MoTa2W3 (Amm2)

This crystal was derived from TiTa2W3 (Amm2; itself made from Ta by substitution) by replacing Ti by Mo.

How was it computed?
Structure relaxed by r2SCAN in our DFT code. Relaxed separately: PBEsol (our DFT code).

Computing times, on virtual CPUs of a shared AMD EPYC server
Method | k-points | One run
r2SCAN (our DFT code) | 11×8×8 | 97 s on 1 CPU
PBEsol (our DFT code) | 11×8×8 | 56 s on 1 CPU
TPSS (VASP) | 11×8×8 | not given
TM (VASP) | 11×8×8 | not given
HSE06 (our DFT code) | 9×7×7 | 81 s on 6 CPUs
PBEsol+DMFT (w2dynamics) | 10×8×8 | not given
One run is the wall time to compute the 6-atom cell from scratch, at fixed geometry with those k-points, plus any analysis of its bands, orbitals and charges, which differs between methods. DMFT's k-points and times are for primitive cells, which can have fewer atoms, and one run covers its bands and all the iterations of its loop.

The plasma energy is the unscreened one, from the bands' slopes on the Fermi surface, which was sampled on a fine grid of its own, and not on the k-mesh. It is not the plasmon's energy, which is shifted by transitions between bands. Among metals that have been measured, Drude fits to optical data mostly come within 10% of such values for simple and noble metals. They are up to about 40% lower for transition metals and their compounds, and lower still for strongly correlated ones. The mean over directions is a root mean square. Spin-orbit coupling can matter with Ta and W: in tests on metals with 5d elements, it lowered the plasma energy by 5% typically and 17% at most. The resistivity is only the part that phonons cause in a perfect, ordered crystal, by the Boltzmann equation with harmonic phonons and no thermal expansion. In tests, half of 74 compounds measured 1.1 to 2 times r2SCAN's value, or 1.2 to 2.1 times PBEsol's, in part from their defects. A quarter measured more, carbides often several times as much, and a few about a third less than was computed. Spin-orbit coupling is left out, and can matter with Ta or W: in tests with Ta, W, Re, Ir and Pt, leaving it out put the resistivity 4 to 36% low. The mean over directions is the inverse of the mean conductivity, and is near a polycrystal's value.

Where are the atoms?
The crystal is orthorhombic, Amm2 (No. 38), with a = 3.202 Å, b = 4.526 Å, c = 13.599 Å. Its sites are Mo 2a (0, 0, 0.0024); Ta 2b (1/2, 0, 0.5001), 2b (1/2, 0, 0.8337); W 2a (0, 0, 0.3303), 2b (1/2, 0, 0.1663), 2a (0, 0, 0.6671).

What does the calculation predict?
Property | Method and value
Formation energy (eV/atom) | r2SCAN gives −0.122, PBEsol gives −0.121
Volume per atom (Å³) | r2SCAN gives 16.42, PBEsol gives 16.15
Resistivity from phonons at 300 K (mean over directions), in μΩ cm | r2SCAN gives 4.4, PBEsol gives 4.0
Drude plasma energy (mean over directions), in eV | r2SCAN gives 7.06, PBEsol gives 7.30

It has no band gap in r2SCAN. It has none in HSE06 either. Dynamical mean-field theory (PBEsol+DMFT in w2dynamics; U = 3.2 eV and J = 0.53 eV on Mo d) describes the paramagnet at 600 K. Such results depend on U and J. The paramagnet is a Fermi liquid. It has a mass enhancement of 1.0 and no large unscreened d moment.

What is known of its stability?
At 0 K, r2SCAN finds no imaginary vibration in a supercell of 216 atoms.